Computed properties of Ni3Al2Bi (P-6m2)

Ni3Al2Bi was built from Ni3In2Bi (P-6m2; itself made from NiIn by substitution) by replacing In by Al.

Structure relaxed by r2SCAN in our DFT code. Relaxed separately: the hybrid HSE06 (our DFT code), PBEsol (our DFT code) and the machine-learned potential SevenNet-0.

Computing times, on virtual CPUs of a shared AMD EPYC server
Method | k-points | One run
r2SCAN (our DFT code) | 8×8×8 | 46 s on 1 CPU
PBEsol (our DFT code) | 8×8×8 | 28 s on 1 CPU
revTPSS (VASP) | 8×8×8 | not given
HSE06 (our DFT code) | 7×7×7 | 40 s on 4 CPUs
HISS (our DFT code) | 7×7×7 | 46 s on 4 CPUs
SevenNet-0 | n/a | under 1 s on 1 CPU
PBEsol+DMFT (w2dynamics) | 10×10×10 | not given
One run is the wall time to compute the 6-atom cell from scratch, at fixed geometry with those k-points, plus any analysis of its bands, orbitals and charges, which differs between methods. DMFT's k-points and times are for primitive cells, which can have fewer atoms, and one run covers its bands and all the iterations of its loop.

The properties listed below are for a state with no moment on Ni. HSE06 tends to make a metal's bands too wide and its moments too large, so a GGA is often nearer to measurement. The density of states is a broadened average over interpolated bands, and can be 20% or more from the value at the Fermi level itself.

The crystal is hexagonal (P-6m2). Its primitive cell in JSON:
{"lattice_angstrom": [[5.0488, 0.0, 0.0], [-2.5244, 4.3724, 0.0], [0.0, 0.0, 4.2384]], "species": ["Ni", "Ni", "Ni", "Al", "Al", "Bi"], "fractional": [[0.6548, 0.8274, 0.0], [0.1726, 0.8274, 0.0], [0.1726, 0.3452, 0.0], [0.3333, 0.6667, 0.5], [0.6667, 0.3333, 0.0], [0.0, 0.0, 0.5]]}

At 0 K, r2SCAN finds no imaginary vibration at the zone centre.

Property | r2SCAN | HSE06 | PBEsol | SevenNet-0
Formation energy (eV/atom) | −0.226 | −0.304 | −0.264 | −0.252
Volume per atom (Å³) | 15.59 | 15.48 | 15.47 | 16.10
Bulk modulus (GPa) | n/a | 129 | 129 | 112
Density of states at E_F (states/eV per atom) | 0.40 | 0.26 | 0.41 | n/a
Shear modulus (GPa) | n/a | 52 | 55 | 35
Debye temperature from elasticity (K) | n/a | 346 | 355 | 286
Highest phonon at Γ (cm⁻¹) | 311 | 315 | 312 | 300

It has no band gap in r2SCAN, and the states at the Fermi level are mainly Ni d. It has none in HSE06 or HISS either. Dynamical mean-field theory (PBEsol+DMFT in w2dynamics; U = 8.5 eV and J = 0.93 eV on Ni d) describes the paramagnet at 600 K. Such results depend on U and J. The paramagnet is a Fermi liquid. It has a mass enhancement of 1.2 and no large unscreened d moment.